Relaxed structures: Mo2GaC

In Mo2GaC, one Mo atom in 16 was replaced by Na, Ni or Pt. All runs used one cell of 32 atoms, in which the atoms and the lattice relaxed.

Na substituting for Mo in Mo2GaC (P63/mmc), 1 in 16, relaxed in r2SCAN:
{"group": "P3m1", "cell": {"a": 6.121, "c": 13.174}, "sites": [["C", "1b", "1/3", "2/3", 0.0012], ["C", "1b", "1/3", "2/3", 0.4985], ["C", "3d", 0.3302, 0.1651, 0.0006], ["C", "3d", 0.3313, 0.1656, 0.4973], ["Ga", "1a", 0, 0, 0.2493], ["Ga", "1c", "2/3", "1/3", 0.7468], ["Ga", "3d", 0.002, 0.501, 0.2484], ["Ga", "3d", 0.1773, 0.3546, 0.7542], ["Mo", "1a", 0, 0, 0.9086], ["Mo", "1c", "2/3", "1/3", 0.0892], ["Mo", "1c", "2/3", "1/3", 0.4082], ["Mo", "3d", 0.1622, 0.3244, 0.4098], ["Mo", "3d", 0.1669, 0.3337, 0.0892], ["Mo", "3d", 0.5005, 0.001, 0.9143], ["Mo", "3d", 0.5055, 0.0109, 0.5821], ["Na", "1a", 0, 0, 0.6106]]}

Na substituting for Mo in Mo2GaC (P63/mmc), 1 in 16, relaxed in PBEsol:
{"group": "P3m1", "cell": {"a": 6.076, "c": 13.144}, "sites": [["C", "1b", "1/3", "2/3", 0.0009], ["C", "1b", "1/3", "2/3", 0.4981], ["C", "3d", 0.3304, 0.1652, 0.0007], ["C", "3d", 0.3307, 0.1653, 0.4975], ["Ga", "1a", 0, 0, 0.2492], ["Ga", "1c", "2/3", "1/3", 0.7469], ["Ga", "3d", 0.0014, 0.5007, 0.2485], ["Ga", "3d", 0.1766, 0.3532, 0.754], ["Mo", "1a", 0, 0, 0.9091], ["Mo", "1c", "2/3", "1/3", 0.089], ["Mo", "1c", "2/3", "1/3", 0.4087], ["Mo", "3d", 0.1625, 0.325, 0.4097], ["Mo", "3d", 0.167, 0.3341, 0.0891], ["Mo", "3d", 0.5007, 0.0013, 0.9141], ["Mo", "3d", 0.5049, 0.0098, 0.5823], ["Na", "1a", 0, 0, 0.6105]]}

Na substituting for Mo in Mo2GaC (P63/mmc), 1 in 16, relaxed in HISS:
{"group": "P3m1", "cell": {"a": 6.058, "c": 13.109}, "sites": [["C", "1b", "1/3", "2/3", 0.0011], ["C", "1b", "1/3", "2/3", 0.4986], ["C", "3d", 0.3293, 0.1647, 0.4977], ["C", "3d", 0.3303, 0.1652, 0.0006], ["Ga", "1a", 0, 0, 0.2495], ["Ga", "1c", "2/3", "1/3", 0.7465], ["Ga", "3d", 0.1761, 0.3521, 0.7546], ["Ga", "3d", 0.5001, 0.0002, 0.2481], ["Mo", "1a", 0, 0, 0.9098], ["Mo", "1c", "2/3", "1/3", 0.0877], ["Mo", "1c", "2/3", "1/3", 0.4092], ["Mo", "3d", 0.1622, 0.3243, 0.4105], ["Mo", "3d", 0.1669, 0.3338, 0.0884], ["Mo", "3d", 0.5001, 0.0002, 0.9149], ["Mo", "3d", 0.5056, 0.0113, 0.5809], ["Na", "1a", 0, 0, 0.6104]]}

Na substituting for Mo in Mo2GaC (P63/mmc), 1 in 16, relaxed in HSE06:
{"group": "P3m1", "cell": {"a": 6.079, "c": 13.177}, "sites": [["C", "1b", "1/3", "2/3", 0.001], ["C", "1b", "1/3", "2/3", 0.4986], ["C", "3d", 0.3298, 0.1649, 0.4976], ["C", "3d", 0.3305, 0.1652, 0.0006], ["Ga", "1a", 0, 0, 0.2495], ["Ga", "1c", "2/3", "1/3", 0.7466], ["Ga", "3d", 0.0001, 0.5001, 0.2481], ["Ga", "3d", 0.1759, 0.3517, 0.7546], ["Mo", "1a", 0, 0, 0.9098], ["Mo", "1c", "2/3", "1/3", 0.0881], ["Mo", "1c", "2/3", "1/3", 0.4093], ["Mo", "3d", 0.1622, 0.3245, 0.4104], ["Mo", "3d", 0.1669, 0.3338, 0.0884], ["Mo", "3d", 0.5003, 0.0006, 0.9147], ["Mo", "3d", 0.5056, 0.0112, 0.5812], ["Na", "1a", 0, 0, 0.6101]]}

Ni substituting for Mo in Mo2GaC (P63/mmc), 1 in 16, relaxed in r2SCAN:
{"group": "P3m1", "cell": {"a": 6.098, "c": 13.043}, "sites": [["C", "1b", "1/3", "2/3", 0.5022], ["C", "1b", "1/3", "2/3", 0.9965], ["C", "3d", 0.3183, 0.1591, 0.5057], ["C", "3d", 0.3351, 0.1676, 0.9998], ["Ga", "1a", 0, 0, 0.2503], ["Ga", "1c", "2/3", "1/3", 0.7477], ["Ga", "3d", 0.0019, 0.5009, 0.2507], ["Ga", "3d", 0.1604, 0.3208, 0.7473], ["Mo", "1a", 0, 0, 0.9111], ["Mo", "1c", "2/3", "1/3", 0.09], ["Mo", "1c", "2/3", "1/3", 0.4113], ["Mo", "3d", 0.163, 0.3259, 0.4132], ["Mo", "3d", 0.1688, 0.3377, 0.0884], ["Mo", "3d", 0.501, 0.002, 0.9088], ["Mo", "3d", 0.5053, 0.0106, 0.5858], ["Ni", "1a", 0, 0, 0.5921]]}

Ni substituting for Mo in Mo2GaC (P63/mmc), 1 in 16, relaxed in PBEsol:
{"group": "P3m1", "cell": {"a": 6.052, "c": 13.02}, "sites": [["C", "1b", "1/3", "2/3", 0.5019], ["C", "1b", "1/3", "2/3", 0.9968], ["C", "3d", 0.3187, 0.1593, 0.5055], ["C", "3d", 0.3349, 0.1675, 0.9997], ["Ga", "1a", 0, 0, 0.2502], ["Ga", "1c", "2/3", "1/3", 0.7479], ["Ga", "3d", 0.0011, 0.5005, 0.2507], ["Ga", "3d", 0.1608, 0.3216, 0.7472], ["Mo", "1a", 0, 0, 0.911], ["Mo", "1c", "2/3", "1/3", 0.0898], ["Mo", "1c", "2/3", "1/3", 0.4121], ["Mo", "3d", 0.1633, 0.3266, 0.413], ["Mo", "3d", 0.1687, 0.3374, 0.0884], ["Mo", "3d", 0.5009, 0.0019, 0.909], ["Mo", "3d", 0.5048, 0.0095, 0.5862], ["Ni", "1a", 0, 0, 0.5913]]}

Ni substituting for Mo in Mo2GaC (P63/mmc), 1 in 16, relaxed in HISS:
{"group": "P3m1", "cell": {"a": 6.039, "c": 12.975}, "sites": [["C", "1b", "1/3", "2/3", 0.5018], ["C", "1b", "1/3", "2/3", 0.997], ["C", "3d", 0.3166, 0.1583, 0.5058], ["C", "3d", 0.3348, 0.1674, 0.9997], ["Ga", "1a", 0, 0, 0.2504], ["Ga", "1c", "2/3", "1/3", 0.7473], ["Ga", "3d", 0.0012, 0.5006, 0.2503], ["Ga", "3d", 0.1622, 0.3244, 0.7476], ["Mo", "1a", 0, 0, 0.9114], ["Mo", "1c", "2/3", "1/3", 0.0888], ["Mo", "1c", "2/3", "1/3", 0.4115], ["Mo", "3d", 0.1623, 0.3246, 0.414], ["Mo", "3d", 0.1684, 0.3369, 0.0874], ["Mo", "3d", 0.5009, 0.0018, 0.9103], ["Mo", "3d", 0.5052, 0.0104, 0.5841], ["Ni", "1a", 0, 0, 0.5937]]}

Ni substituting for Mo in Mo2GaC (P63/mmc), 1 in 16, relaxed in HSE06:
{"group": "P3m1", "cell": {"a": 6.059, "c": 13.044}, "sites": [["C", "1b", "1/3", "2/3", 0.5018], ["C", "1b", "1/3", "2/3", 0.9968], ["C", "3d", 0.3171, 0.1585, 0.5057], ["C", "3d", 0.3346, 0.1673, 0.9998], ["Ga", "1a", 0, 0, 0.2504], ["Ga", "1c", "2/3", "1/3", 0.7475], ["Ga", "3d", 0.0013, 0.5006, 0.2504], ["Ga", "3d", 0.162, 0.324, 0.7476], ["Mo", "1a", 0, 0, 0.9113], ["Mo", "1c", "2/3", "1/3", 0.089], ["Mo", "1c", "2/3", "1/3", 0.4119], ["Mo", "3d", 0.1627, 0.3253, 0.4139], ["Mo", "3d", 0.1686, 0.3372, 0.0875], ["Mo", "3d", 0.5011, 0.0021, 0.9102], ["Mo", "3d", 0.5051, 0.0103, 0.5846], ["Ni", "1a", 0, 0, 0.5924]]}

Pt substituting for Mo in Mo2GaC (P63/mmc), 1 in 16, relaxed in r2SCAN:
{"group": "P3m1", "cell": {"a": 6.076, "c": 13.302}, "sites": [["C", "1b", "1/3", "2/3", 0.495], ["C", "1b", "1/3", "2/3", 0.9988], ["C", "3d", 0.3197, 0.1599, 0.4993], ["C", "3d", 0.3309, 0.1654, 0.0011], ["Ga", "1a", 0, 0, 0.2481], ["Ga", "1c", "2/3", "1/3", 0.746], ["Ga", "3d", 0.0004, 0.5002, 0.2478], ["Ga", "3d", 0.1767, 0.3534, 0.7535], ["Mo", "1a", 0, 0, 0.9132], ["Mo", "1c", "2/3", "1/3", 0.0888], ["Mo", "1c", "2/3", "1/3", 0.4057], ["Mo", "3d", 0.1619, 0.3238, 0.4082], ["Mo", "3d", 0.1683, 0.3367, 0.0894], ["Mo", "3d", 0.5014, 0.0028, 0.912], ["Mo", "3d", 0.5051, 0.0103, 0.5789], ["Pt", "1a", 0, 0, 0.634]]}

Pt substituting for Mo in Mo2GaC (P63/mmc), 1 in 16, relaxed in PBEsol:
{"group": "P3m1", "cell": {"a": 6.029, "c": 13.256}, "sites": [["C", "1b", "1/3", "2/3", 0.4954], ["C", "1b", "1/3", "2/3", 0.9986], ["C", "3d", 0.3177, 0.1588, 0.5001], ["C", "3d", 0.3315, 0.1657, 0.0009], ["Ga", "1a", 0, 0, 0.2482], ["Ga", "1c", "2/3", "1/3", 0.7462], ["Ga", "3d", 0.1748, 0.3496, 0.7531], ["Ga", "3d", 0.5003, 0.0006, 0.2482], ["Mo", "1a", 0, 0, 0.9128], ["Mo", "1c", "2/3", "1/3", 0.0885], ["Mo", "1c", "2/3", "1/3", 0.4074], ["Mo", "3d", 0.1625, 0.325, 0.4083], ["Mo", "3d", 0.1684, 0.3367, 0.0893], ["Mo", "3d", 0.5013, 0.0026, 0.9117], ["Mo", "3d", 0.5045, 0.009, 0.58], ["Pt", "1a", 0, 0, 0.6278]]}

Pt substituting for Mo in Mo2GaC (P63/mmc), 1 in 16, relaxed in HISS:
{"group": "P3m1", "cell": {"a": 6.019, "c": 13.231}, "sites": [["C", "1b", "1/3", "2/3", 0.4946], ["C", "1b", "1/3", "2/3", 0.9996], ["C", "3d", 0.3178, 0.1589, 0.499], ["C", "3d", 0.3304, 0.1652, 0.0012], ["Ga", "1a", 0, 0, 0.2482], ["Ga", "1c", "2/3", "1/3", 0.7457], ["Ga", "3d", 0.1761, 0.3523, 0.7546], ["Ga", "3d", 0.5006, 0.0012, 0.2473], ["Mo", "1a", 0, 0, 0.9147], ["Mo", "1c", "2/3", "1/3", 0.0874], ["Mo", "1c", "2/3", "1/3", 0.4058], ["Mo", "3d", 0.1619, 0.3238, 0.4085], ["Mo", "3d", 0.1679, 0.3358, 0.0887], ["Mo", "3d", 0.5011, 0.0022, 0.9135], ["Mo", "3d", 0.5052, 0.0103, 0.5768], ["Pt", "1a", 0, 0, 0.6347]]}

Pt substituting for Mo in Mo2GaC (P63/mmc), 1 in 16, relaxed in HSE06:
{"group": "P3m1", "cell": {"a": 6.04, "c": 13.292}, "sites": [["C", "1b", "1/3", "2/3", 0.4948], ["C", "1b", "1/3", "2/3", 0.9993], ["C", "3d", 0.3179, 0.159, 0.4992], ["C", "3d", 0.3308, 0.1654, 0.0012], ["Ga", "1a", 0, 0, 0.2483], ["Ga", "1c", "2/3", "1/3", 0.7457], ["Ga", "3d", 0.1754, 0.3508, 0.7544], ["Ga", "3d", 0.5005, 0.001, 0.2475], ["Mo", "1a", 0, 0, 0.9145], ["Mo", "1c", "2/3", "1/3", 0.0877], ["Mo", "1c", "2/3", "1/3", 0.4064], ["Mo", "3d", 0.162, 0.3241, 0.4086], ["Mo", "3d", 0.168, 0.336, 0.0886], ["Mo", "3d", 0.5013, 0.0025, 0.9131], ["Mo", "3d", 0.5052, 0.0103, 0.5775], ["Pt", "1a", 0, 0, 0.6329]]}
